Crystal record: MnNi4Ge (C2/m)

The starting structure is a calculated one from the Alexandria database (agm005871845).

How was it computed?
We optimised the atoms and lattice with plane-wave r2SCAN in our DFT code, keeping the symmetry. We then ran the hybrid HSE06 (our DFT code) on the result. For comparison we relaxed it with PBEsol (our DFT code).

Computing times, on virtual CPUs of a shared AMD EPYC server
Method | k-points | One run
r2SCAN (our DFT code) | 11×11×8 | 2.9 min on 4 CPUs
r2SCAN (VASP) | 11×11×8 | not given
PBEsol (our DFT code) | 11×11×8 | 2 min on 1 CPU
r2SCAN+rVV10 (our DFT code) | 11×11×8 | 68 s on 2 CPUs
HSE06 (our DFT code) | 10×10×8 | 2.2 min on 16 CPUs
HSEsol (our DFT code) | 10×10×8 | 86 s on 16 CPUs
PBEsol+DMFT (w2dynamics) | 10×10×8 | not given
One run is the wall time to compute the 6-atom cell from scratch, at fixed geometry with those k-points, plus any analysis of its bands, orbitals and charges, which differs between methods. DMFT's k-points and times are for primitive cells, which can have fewer atoms, and one run covers its bands and all the iterations of its loop.

r2SCAN tends to overstate a metal's moments. The formation energy's elemental references include antiferromagnetic fcc Mn. HSE06 tends to make a metal's bands too wide and its moments too large, so a GGA is often nearer to measurement. The density of states is a broadened average over interpolated bands, and can be 20% or more from the value at the Fermi level itself. Bulk MnNi4Ge was computed with parallel spins. At its relaxed geometry under PBEsol, the lower of two antiparallel starts ends about 40 meV per magnetic atom higher, and no other order was tried. That test may not hold for r2SCAN, which finds much larger moments.

Where are the atoms?
The crystal is monoclinic, C2/m (No. 12), with a = 8.036 Å, b = 3.474 Å, c = 5.142 Å, β = 108.0°. Its sites are Mn 2a (0, 0, 0); Ni 4i (0.334, 0, 0.166), 4i (0.334, 0, 0.665); Ge 2c (0, 0, 1/2).

What is known of its stability?
At 0 K, PBEsol finds no imaginary vibration at the zone centre.

What does the calculation predict?
Formation energy (eV/atom): r2SCAN gives −0.194, PBEsol gives −0.201
Spin moment per atom (μB): r2SCAN gives 0.78, HSE06 gives 1.04, PBEsol gives 0.58
Volume per atom (Å³): r2SCAN gives 11.38, PBEsol gives 11.03
Bulk modulus (GPa): PBEsol gives 201
Density of states at E_F (states/eV per atom): r2SCAN gives 0.65, HSE06 gives 0.27, PBEsol gives 0.85
Shear modulus (GPa): PBEsol gives 75

It has no band gap in r2SCAN, and the states at the Fermi level are mainly Ni d. It has none in HSE06 or HSEsol either. Dynamical mean-field theory (PBEsol+DMFT in w2dynamics; U = 6 eV and J = 0.76 eV on Mn d; U = 8.5 eV and J = 0.93 eV on Ni d) describes the paramagnet at 600 K. Such results depend on U and J. The paramagnet is a bad metal, in which d electrons of Mn scatter too strongly to form quasiparticles, so it has no mass enhancement. It has unscreened d moments of up to 3.2 μB.